Crystal record: Rh2CuSn (P4/mmm)

This crystal was derived from Pd2CuSn (P4/mmm) by replacing Pd by Rh.

Our DFT code relaxed the cell in r2SCAN, with our DFT code's soft PAW datasets, plane waves to 500 eV, Gaussian smearing of 0.1 eV. A copy was also relaxed with the hybrid HSE06 (our DFT code).

Computing times, on virtual CPUs of a shared Intel Xeon server
Method | k-points | One run
r2SCAN (our DFT code) | 9×9×9 | 54 s on 1 CPU
r2SCAN-L (VASP) | 9×9×9 | not given
r2SCAN+SOC (our DFT code) | 9×9×9 | 91 s on 1 CPU
HSE06 (our DFT code) | 7×7×7 | 68 s on 2 CPUs
HISS+SOC (our DFT code) | 7×7×7 | 2.7 min on 8 CPUs
One run is the wall time to compute the 4-atom cell from scratch, at fixed geometry with those k-points, plus any analysis of its bands, orbitals and charges, which differs between methods.

The cell's proportions changed by 30% as it relaxed. The plasma energy is the unscreened one, from the bands' slopes on the Fermi surface, which was sampled on a fine grid of its own, and not on the k-mesh. It is not the plasmon's energy, which is shifted by transitions between bands. Among metals that have been measured, Drude fits to optical data mostly come within 10% of such values for simple and noble metals. They are up to about 40% lower for transition metals and their compounds, and lower still for strongly correlated ones. The mean over directions is a root mean square. The resistivity is only the part that phonons cause in a perfect, ordered crystal, by the Boltzmann equation with harmonic phonons and no thermal expansion. In tests, half of 74 compounds measured 1.1 to 2 times r2SCAN's value, or 1.2 to 2.1 times PBEsol's, in part from their defects. A quarter measured more, carbides often several times as much, and a few about a third less than was computed. The mean over directions is the inverse of the mean conductivity, and is near a polycrystal's value. HSE06 tends to make a metal's bands too wide and its moments too large, so a GGA is often nearer to measurement.

The crystal is tetragonal (P4/mmm). Its primitive cell in POSCAR format:
Rh2CuSn
1.0
4.294 0 0
0 4.294 0
0 0 3.1781
Cu Rh Sn
1 2 1
Direct
0 0 0
0 0.5 0.5
0.5 0 0.5
0.5 0.5 0

At 0 K, r2SCAN finds no imaginary vibration in a supercell of 144 atoms, though the machine-learned potential PET-OMat-S finds a vibration that is very soft or unstable.

Formation energy (eV/atom): r2SCAN gives −0.268, HSE06 gives −0.436
Volume per atom (Å³): r2SCAN gives 14.65, HSE06 gives 14.59
Resistivity from phonons at 300 K (mean over directions), in μΩ cm: r2SCAN gives 12.9
Drude plasma energy (mean over directions), in eV: r2SCAN gives 3.69

It has no band gap in r2SCAN, and the states at the Fermi level are mainly Rh d and Cu d. It has none in HSE06 or HISS+SOC either.